Relaxed structures: CrS2

Superlattices of CrS2 and MnS2 were built with (0001) interfaces. Each has n planes of Cr and then n of Mn, and n was varied. Each stands free: its atoms and lattice relaxed, so the two kinds of layer share one in-plane lattice. The two pure crystals are given unstrained, in the same structure.

CrS2 (P63/mmc), relaxed in rev-vdW-DF2 (VASP):
{"group": "P6_3/mmc", "cell": {"a": 3.03, "c": 12.203}, "sites": [["Cr", "2b", 0, 0, 0.25], ["S", "4f", "1/3", "2/3", 0.1297]]}

CrS2 (P63/mmc), relaxed in r2SCAN+D3(BJ) (VASP):
{"group": "P6_3/mmc", "cell": {"a": 3.033, "c": 12.226}, "sites": [["Cr", "2b", 0, 0, 0.25], ["S", "4f", "1/3", "2/3", 0.131]]}

MnCrS4 (P-6m2), 1 + 1 superlattice, spin-polarized, relaxed in r2SCAN+D3(BJ) (VASP) (doubtful):
{"group": "P-6m2", "cell": {"a": 3.112, "c": 11.972}, "sites": [["Cr", "1b", 0, 0, 0.5], ["Mn", "1a", 0, 0, 0], ["S", "2h", "1/3", "2/3", 0.1202], ["S", "2i", "2/3", "1/3", 0.3803]]}

MnS2 (P63/mmc), spin-polarized, relaxed in r2SCAN+D3(BJ) (VASP) (doubtful):
{"group": "P6_3/mmc", "cell": {"a": 3.324, "c": 11.154}, "sites": [["Mn", "2b", 0, 0, 0.25], ["S", "4f", "1/3", "2/3", 0.1248]]}
